Relaxed structures: MgZn

Biaxial strain was applied to MgZn in the (0001) plane. Positive strain is tensile. The atoms and the rest of the lattice relaxed, so that the only stress is the imposed one.

MgZn (P63/mmc), -2% biaxial strain in the (0001) plane, relaxed in PBEsol (VASP):
{"group": "P6_3/mmc", "cell": {"a": 5.12, "c": 9.039}, "sites": [["Mg", "2a", 0, 0, 0], ["Mg", "4f", "1/3", "2/3", 0.0725], ["Zn", "6h", 0.1705, 0.3409, 0.75]]}

MgZn (P63/mmc), -1% biaxial strain in the (0001) plane, relaxed in PBEsol (VASP):
{"group": "P6_3/mmc", "cell": {"a": 5.172, "c": 8.96}, "sites": [["Mg", "2a", 0, 0, 0], ["Mg", "4f", "1/3", "2/3", 0.0702], ["Zn", "6h", 0.1711, 0.3421, 0.75]]}

MgZn (P63/mmc), +1% biaxial strain in the (0001) plane, relaxed in PBEsol (VASP):
{"group": "P6_3/mmc", "cell": {"a": 5.277, "c": 8.778}, "sites": [["Mg", "2a", 0, 0, 0], ["Mg", "4f", "1/3", "2/3", 0.0663], ["Zn", "6h", 0.1724, 0.3448, 0.75]]}

MgZn (P63/mmc), +2% biaxial strain in the (0001) plane, relaxed in PBEsol (VASP):
{"group": "P6_3/mmc", "cell": {"a": 5.329, "c": 8.699}, "sites": [["Mg", "2a", 0, 0, 0], ["Mg", "4f", "1/3", "2/3", 0.0648], ["Zn", "6h", 0.1732, 0.3464, 0.75]]}

MgZn (P63/mmc), +2% biaxial strain in the (0001) plane, other dimensions held, relaxed in PBEsol (VASP):
{"group": "P6_3/mmc", "cell": {"a": 5.329, "c": 8.86}, "sites": [["Mg", "2a", 0, 0, 0], ["Mg", "4f", "1/3", "2/3", 0.0665], ["Zn", "6h", 0.1725, 0.3451, 0.75]]}
